Relaxed structures: TiSnSe4

One point defect at a time was put into TiSnSe4: Ti vacancy; Se vacancy (next to 3 Ti); Sn vacancy. The perfect cell has 24 atoms. Its lattice was held, and the atoms relaxed.

A neutral Sn vacancy in TiSnSe4 (P-3m1), 24-atom cell, relaxed in PBE+D3(BJ) (GPAW):
{"group": "P-3m1", "cell": {"a": 7.36, "c": 11.822}, "sites": [["Se", "2d", "1/3", "2/3", 0.1254], ["Se", "2d", "1/3", "2/3", 0.6405], ["Se", "6i", 0.1595, 0.3189, 0.3631], ["Se", "6i", 0.1665, 0.333, 0.8755], ["Sn", "3f", 0, 0.5, 0.5], ["Ti", "1a", 0, 0, 0], ["Ti", "3e", 0, 0.5, 0]]}
